Computed properties of La6IrRhO14 (C2/m)

La6IrRhO14 was derived from La3IrO7 (Cmcm) by replacing 50% of the Ir by Rh in an ordered pattern. Under PBEsol, the cell relaxed in another spin state than its last run found. The relaxed state has a net moment of 3.8 μB per cell, against 1.2, and lies 0.019 eV per cell higher.

Method
PBEsol: plane-wave DFT (our DFT code), gave the structure
MACE-MPA-0: machine-learned potential, relaxed for itself
r2SCAN: meta-GGA DFT (our DFT code), relaxed for itself

Computing times, on virtual CPUs of a shared AMD EPYC server
Method | k-points | One run
PBEsol (our DFT code) | 5×5×4 | 2.3 min on 2 CPUs
r2SCAN (our DFT code) | 5×5×4 | 1.9 min on 2 CPUs
HSE06 (our DFT code) | 5×5×4 | 3 min on 16 CPUs
MACE-MPA-0 | n/a | under 1 s on 1 CPU
One run is the wall time to compute the 22-atom cell from scratch, at fixed geometry with those k-points, plus any analysis of its bands, orbitals and charges, which differs between methods.

PBEsol often misses the gap of magnetic compounds like this one. Bulk La6IrRhO14 was computed with parallel spins. At its relaxed geometry under PBEsol, one antiparallel start ends within 15 meV per magnetic atom, so the true order is left open.

Structure
data_La6IrRhO14
_symmetry_space_group_name_H-M 'C2/m'
_symmetry_Int_Tables_number 12
_cell_length_a 7.373
_cell_length_b 11.137
_cell_length_c 7.559
_cell_angle_alpha 90
_cell_angle_beta 90.2
_cell_angle_gamma 90
loop_
_atom_site_label
_atom_site_fract_x
_atom_site_fract_y
_atom_site_fract_z
O1 0.5848 0 0.2531
O2 0.0328 0.1296 0.7485
O3 0.318 0.1237 0.4582
O4 0.3147 0.1262 0.0436
La1 0 0 0
La2 0 0 0.5
La3 0.1825 0.2798 0.2445
Rh1 0 0.5 0
Ir1 0 0.5 0.5

Properties
Property | Method and value
Formation energy (eV/atom) | MACE-MPA-0 gives −2.792
Spin moment per atom (μB) | r2SCAN gives 0.18
Volume per atom (Å³) | MACE-MPA-0 gives 14.65
Bulk modulus (GPa) | MACE-MPA-0 gives 109

N12 in the program VASP disagrees on the spin moment per atom, giving 0.01 μB.

Stability
At 0 K, PBEsol finds no imaginary vibration at the zone centre, though MACE-MPA-0 finds it unstable, with imaginary vibration at the zone centre (down to 31i cm⁻¹). Its PBEsol energy of mixing from La3IrO7 and La3RhO7 in the Cmcm structure is −8 meV/atom.